Relaxed structures: Bi2LaAlO6

In Bi2LaAlO6, every Al atom was replaced by Ga or In. Each began in the structure of Bi2LaAlO6, and the atoms and the lattice relaxed within its symmetry.

Bi2LaAlO6 (R3), relaxed in vdW-DF3-opt2 (Quantum ESPRESSO):
{"group": "R3", "cell": {"a": 5.866, "c": 14.477}, "sites": [["Al", "3a", 0, 0, 0.7187], ["Bi", "3a", 0, 0, 0.0077], ["Bi", "3a", 0, 0, 0.5046], ["La", "3a", 0, 0, 0.2338], ["O", "9b", 0.0117, 0.5967, 0.4493], ["O", "9b", 0.0903, 0.4022, 0.2934]]}

Bi2LaGaO6 (R3), relaxed in HSE06 (VASP):
{"group": "R3", "cell": {"a": 5.929, "c": 14.805}, "sites": [["Bi", "3a", 0, 0, 0.0153], ["Bi", "3a", 0, 0, 0.5149], ["Ga", "3a", 0, 0, 0.7224], ["La", "3a", 0, 0, 0.2353], ["O", "9b", 0.0873, 0.7502, 0.7798], ["O", "9b", 0.0908, 0.3998, 0.2885]]}

Bi2LaGaO6 (R3), relaxed in PBEsol (VASP):
{"group": "R3", "cell": {"a": 5.893, "c": 14.596}, "sites": [["Bi", "3a", 0, 0, 0.01], ["Bi", "3a", 0, 0, 0.5079], ["Ga", "3a", 0, 0, 0.722], ["La", "3a", 0, 0, 0.2348], ["O", "9b", 0.0001, 0.5938, 0.4495], ["O", "9b", 0.0828, 0.4002, 0.2899]]}

Bi2LaGaO6 (R3), relaxed in r2SCAN (VASP):
{"group": "R3", "cell": {"a": 5.932, "c": 14.612}, "sites": [["Bi", "3a", 0, 0, 0.0115], ["Bi", "3a", 0, 0, 0.5098], ["Ga", "3a", 0, 0, 0.7221], ["La", "3a", 0, 0, 0.2366], ["O", "9b", 0.0786, 0.7444, 0.7817], ["O", "9b", 0.0868, 0.402, 0.2892]]}

Bi2LaInO6 (R3), relaxed in PBEsol (VASP):
{"group": "R3", "cell": {"a": 6.024, "c": 14.939}, "sites": [["Bi", "3a", 0, 0, 0.0128], ["Bi", "3a", 0, 0, 0.5107], ["In", "3a", 0, 0, 0.7257], ["La", "3a", 0, 0, 0.2361], ["O", "9b", 0.0696, 0.7107, 0.7838], ["O", "9b", 0.0701, 0.3968, 0.2854]]}

Bi2LaInO6 (R3), relaxed in r2SCAN (VASP):
{"group": "R3", "cell": {"a": 6.079, "c": 14.92}, "sites": [["Bi", "3a", 0, 0, 0.0147], ["Bi", "3a", 0, 0, 0.5128], ["In", "3a", 0, 0, 0.7263], ["La", "3a", 0, 0, 0.2381], ["O", "9b", 0.0764, 0.3991, 0.2845], ["O", "9b", 0.0773, 0.7171, 0.7825]]}

Bi2LaInO6 (R3), relaxed in vdW-DF3-opt2 (Quantum ESPRESSO):
{"group": "R3", "cell": {"a": 6.061, "c": 14.931}, "sites": [["Bi", "3a", 0, 0, 0.4902], ["Bi", "3a", 0, 0, 0.9882], ["In", "3a", 0, 0, 0.2737], ["La", "3a", 0, 0, 0.763], ["O", "9b", 0.0054, 0.2686, 0.3812], ["O", "9b", 0.025, 0.6228, 0.5495]]}

Bi2LaGaO6 (R3), held on the lattice of Bi2LaAlO6, relaxed in HSE06 (VASP):
{"group": "R3", "cell": {"a": 5.865, "c": 14.614}, "sites": [["Bi", "3a", 0, 0, 0.4892], ["Bi", "3a", 0, 0, 0.9873], ["Ga", "3a", 0, 0, 0.2776], ["La", "3a", 0, 0, 0.7637], ["O", "9b", 0.0018, 0.5898, 0.5519], ["O", "9b", 0.017, 0.2649, 0.3779]]}

Bi2LaGaO6 (R3), held on the lattice of Bi2LaAlO6, relaxed in PBEsol (VASP):
{"group": "R3", "cell": {"a": 5.831, "c": 14.432}, "sites": [["Bi", "3a", 0, 0, 0.0083], ["Bi", "3a", 0, 0, 0.5047], ["Ga", "3a", 0, 0, 0.722], ["La", "3a", 0, 0, 0.2358], ["O", "9b", 0.0014, 0.5966, 0.4507], ["O", "9b", 0.0812, 0.4018, 0.29]]}

Bi2LaGaO6 (R3), held on the lattice of Bi2LaAlO6, relaxed in r2SCAN (VASP):
{"group": "R3", "cell": {"a": 5.865, "c": 14.461}, "sites": [["Bi", "3a", 0, 0, 0.0094], ["Bi", "3a", 0, 0, 0.5063], ["Ga", "3a", 0, 0, 0.7222], ["La", "3a", 0, 0, 0.2373], ["O", "9b", 0.0008, 0.5931, 0.4497], ["O", "9b", 0.0837, 0.4036, 0.2895]]}
